Orthorhombic Si3Al5 from first principles

This crystal was built from Ga3Al5 (Cmmm) by replacing Ga by Si.

Structure relaxed by r2SCAN in our DFT code. Relaxed separately: the hybrid HSE06 (our DFT code), PBEsol (our DFT code) and the machine-learned potential PET-OMAD-S.

Computing times, on virtual CPUs of a shared AMD EPYC server
Method | k-points | One run
r2SCAN (our DFT code) | 7×7×9 | 24 s on 1 CPU
PBEsol (our DFT code) | 7×7×9 | 19 s on 1 CPU
SCAN (GPAW) | 7×7×9 | not given
HSE06 (our DFT code) | 6×6×7 | 38 s on 2 CPUs
HISS+SOC (our DFT code) | 6×6×7 | 82 s on 8 CPUs
PET-OMAD-S | n/a | under 1 s on 1 CPU
One run is the wall time to compute the 8-atom cell from scratch, at fixed geometry with those k-points, plus any analysis of its bands, orbitals and charges, which differs between methods.

HSE06 tends to make a metal's bands too wide and its moments too large, so a GGA is often nearer to measurement. The density of states is a broadened average over interpolated bands, and can be 20% or more from the value at the Fermi level itself.

The crystal is orthorhombic (Cmmm). Its primitive cell in POSCAR format:
Si3Al5
1.0
3.772 -4.0522 0
3.772 4.0522 0
0 0 3.9423
Al Si
5 3
Direct
0.5 0.5 0
0 0.5 0
0.5 0 0
0.2353 0.2353 0.5
0.7647 0.7647 0.5
0 0 0
0.7381 0.2619 0.5
0.2619 0.7381 0.5

Property | Method and value
Formation energy (eV/atom) | r2SCAN gives 0.221, HSE06 gives 0.208, PBEsol gives 0.107, PET-OMAD-S gives 0.111
Volume per atom (Å³) | r2SCAN gives 15.06, HSE06 gives 15.45, PBEsol gives 15.29, PET-OMAD-S gives 15.18
Bulk modulus (GPa) | PET-OMAD-S gives 92
Density of states at E_F (states/eV per atom) | r2SCAN gives 0.35, HSE06 gives 0.31, PBEsol gives 0.38
Highest phonon at Γ (cm⁻¹) | PBEsol gives 336, PET-OMAD-S gives 328

It has no band gap in r2SCAN, and the states at the Fermi level are mainly Al p and Si p. It has none in HSE06 or HISS+SOC either. With 9×9×12 k-points in place of 7×7×9, r2SCAN gives a density of states at E_F of 0.39 states/eV per atom.

At 0 K, PBEsol finds an imaginary vibration in a supercell of 96 atoms, which may only come from too few k-points. In r2SCAN it is unstable against its elements.